Crystal record: Fe3Ga2Si4 (Cmcm)

Fe3Ga2Si4 was modelled from Fe3Al2Si4 (Cmcm) by replacing Al by Ga.

We optimised the atoms and lattice with plane-wave r2SCAN, keeping the symmetry. For comparison we relaxed it with the hybrid HSE06, PBEsol and the machine-learned potential PET-OMat-S.

Computing times, on virtual CPUs of a shared AMD EPYC server
Method | k-points | One run
r2SCAN | 8×8×3 | 2 min on 1 CPU
PBEsol | 8×8×3 | 77 s on 1 CPU
r2SCAN+rVV10 | 8×8×3 | 3.2 min on 6 CPUs
HSE06 | 8×8×3 | 75 s on 8 CPUs
HISS | 8×8×3 | 83 s on 8 CPUs
PET-OMat-S | n/a | under 1 s on 1 CPU
One run is the wall time to compute the 18-atom cell from scratch, at fixed geometry with those k-points, plus any analysis of its bands, orbitals and charges, which differs between methods.

The properties listed below are for a state with no moment on Fe. HSE06 tends to make a metal's bands too wide and its moments too large, so a GGA is often nearer to measurement. The density of states is a broadened average over interpolated bands, and can be 20% or more from the value at the Fermi level itself.

Orthorhombic, Cmcm (No. 63), with a = 3.597 Å, b = 12.184 Å, c = 10.070 Å
Ga 8f (0, 0.4445, 0.1067)
Si 4c (0, 0.2405, 1/4), 4c (0, 0.0465, 1/4), 8f (0, 0.1817, 0.5149)
Fe 4c (0, 0.1468, 3/4), 8f (0, 0.6517, 0.1269)

At 0 K, PBEsol finds no imaginary vibration at the zone centre.

Property | Method and value
Formation energy (eV/atom) | r2SCAN gives −0.139, HSE06 gives 0.095, PBEsol gives −0.437, PET-OMat-S gives −0.317
Volume per atom (Å³) | r2SCAN gives 12.26, HSE06 gives 12.10, PBEsol gives 12.22, PET-OMat-S gives 12.61
Bulk modulus (GPa) | PBEsol gives 187, PET-OMat-S gives 165
Density of states within 0.4 eV of E_F (states/eV per atom) | r2SCAN gives 0.31, HSE06 gives 0.14, PBEsol gives 0.36
Shear modulus (GPa) | PBEsol gives 108, PET-OMat-S gives 93
Debye temperature from elasticity (K) | PBEsol gives 592, PET-OMat-S gives 553
Highest phonon at Γ (cm⁻¹) | PBEsol gives 466, PET-OMat-S gives 434

It has no band gap in r2SCAN, and the states at the Fermi level are mainly Fe d. It has none in HSE06 or HISS either.